Relaxed structures: LaY2

The amount of Ca in LaY2 was varied, by putting it in place of one Y atom (next to 12 Y) in cells of 24 and 6 atoms. In each cell the atoms and the lattice relaxed.

Ca substituting for Y (next to 12 Y) in LaY2 (P-6m2), 6.25% Ca, relaxed in PBEsol (Quantum ESPRESSO):
{"group": "P-6m2", "cell": {"a": 7.239, "c": 17.265}, "sites": [["Ca", "1a", 0, 0, 0], ["La", "2g", 0, 0, 0.33], ["La", "6n", 0.5011, 0.0022, 0.3319], ["Y", "1f", "2/3", "1/3", 0.5], ["Y", "2i", "2/3", "1/3", 0.1602], ["Y", "3j", 0.5003, 0.0007, 0], ["Y", "3k", 0.1671, 0.3342, 0.5], ["Y", "6n", 0.1691, 0.3383, 0.164]]}

Ca substituting for Y (next to 12 Y) in LaY2 (P-6m2), 25% Ca, relaxed in PBEsol (Quantum ESPRESSO):
6
Lattice="1.8118 3.1382 0 1.8118 -3.1382 0 0 0 -17.6735" pbc="T T T"
Y 1.812 -1.046 -14.634
La 0 0 -11.763
Y 1.812 -1.046 -8.837
La 0 0 -5.911
Y 1.812 -1.046 -3.04
Ca 0 0 0
